Ga5AsSb4 (R3m)

The starting structure is that of GaSb (F-43m), with 1/5 of the Sb replaced by As in one ordered arrangement.

PBEsol: plane-wave DFT, gave the structure
PET-OMAD-S: machine-learned potential, relaxed for itself
r2SCAN: meta-GGA DFT, relaxed for itself

Computing times, on virtual CPUs of a shared Intel Xeon (Granite Rapids) server
Method | k-points | One run
PBEsol | 9×9×9 | 3.1 min on 4 CPUs
r2SCAN | 9×9×9 | 82 s on 6 CPUs
PET-OMAD-S | n/a | under 1 s on 1 CPU
One run is the wall time to compute the 10-atom cell from scratch, at fixed geometry with those k-points, plus any analysis of its bands, orbitals and charges, which differs between methods.

The density of states is a broadened average over interpolated bands, and can be 20% or more from the value at the Fermi level itself. The orbitals' densities at the program's own Fermi level add up to more than the PBEsol density of states. Two such values in three are over 10% too low, and some by half.

Trigonal, R3m (No. 160, hexagonal axes), with a = 4.262 Å, c = 52.161 Å
Ga 3a (0, 0, 0.9985), 3a (0, 0, 0.3999), 3a (0, 0, 0.8014), 3a (0, 0, 0.2030), 3a (0, 0, 0.5971)
As 3a (0, 0, 0.5500)
Sb 3a (0, 0, 0.3493), 3a (0, 0, 0.7507), 3a (0, 0, 0.1521), 3a (0, 0, 0.9479)

Formation energy (eV/atom): PBEsol gives −0.141, PET-OMAD-S gives −0.145, r2SCAN gives −0.256
Bulk modulus (GPa): PET-OMAD-S gives 51
Density of states within 0.4 eV of E_F (states/eV per atom): PBEsol gives 0.05, r2SCAN gives 0.03

At 0 K, PET-OMAD-S finds no imaginary vibration in a supercell of 40 atoms.